ZrTaCr2C4 (R-3m)

The starting structure is that of TaC (Fm-3m), with 1/2 of the Ta replaced by Cr and 1/4 of the Ta replaced by Zr in one ordered arrangement.

We optimised the atoms and lattice with plane-wave PBEsol in VASP, keeping the symmetry. We then ran HLE17 (VASP) on the result. For comparison we relaxed it with the machine-learned potential PET-OMat-S and r2SCAN (VASP).

Computing times, on virtual CPUs of a shared Intel Xeon server
Method | k-points | One run
PBEsol (VASP) | 14×14×14 | not given
HLE17 (VASP) | 14×14×14 | not given
r2SCAN (VASP) | 14×14×14 | not given
PET-OMat-S | n/a | under 1 s on 1 CPU
PBEsol+DMFT (w2dynamics) | 12×12×12 | 8.8 min on 8 CPUs
One run is the wall time to compute the 8-atom cell from scratch, at fixed geometry with those k-points, plus any analysis of its bands, orbitals and charges, which differs between methods. DMFT's k-points and times are for primitive cells, which can have fewer atoms, and one run covers its bands and all the iterations of its loop.

A machine-learned potential finds that this structure, once disturbed, distorts and gains at least 6 meV per atom. The formation energy's elemental references include diamond-cubic C. HLE17 is the meta-GGA TPSS with its exchange raised by a quarter and its correlation halved, for band gaps. The density of states is a broadened average over interpolated bands, and can be 20% or more from the value at the Fermi level itself. The spins were started parallel, and another order may lie lower.

Property | Method and value
Formation energy (eV/atom) | PBEsol gives −0.275, PET-OMat-S gives −0.248
Spin moment per atom (μB) | PBEsol gives 0.36, HLE17 gives 0.57, r2SCAN gives 0.55
Volume per atom (Å³) | PBEsol gives 10.09, PET-OMat-S gives 10.45
Bulk modulus (GPa) | PET-OMat-S gives 207
Density of states at E_F (states/eV per atom) | PBEsol gives 0.69, HLE17 gives 0.32, r2SCAN gives 0.34

It has no band gap in PBEsol, and the states at the Fermi level are mainly Cr d. Dynamical mean-field theory (PBEsol+DMFT in w2dynamics; U = 4.5 eV and J = 0.7 eV on Cr d) describes the paramagnet at 600 K. Such results depend on U and J. The paramagnet is a metal whose quasiparticles are damped, so its mass enhancement is rough. It has a mass enhancement of 2.1 and unscreened d moments of up to 1.0 μB.

At 0 K, PET-OMat-S finds it unstable, with imaginary vibration in a supercell of 32 atoms (down to 108i cm⁻¹).

data_ZrTaCr2C4
_symmetry_space_group_name_H-M 'R-3m'
_symmetry_Int_Tables_number 166
_cell_length_a 3.1
_cell_length_b 3.1
_cell_length_c 29.093
_cell_angle_alpha 90
_cell_angle_beta 90
_cell_angle_gamma 120
loop_
_atom_site_label
_atom_site_fract_x
_atom_site_fract_y
_atom_site_fract_z
C1 0 0 0.3817
C2 0 0 0.1231
Cr1 0 0 0.2483
Zr1 0 0 0
Ta1 0 0 0.5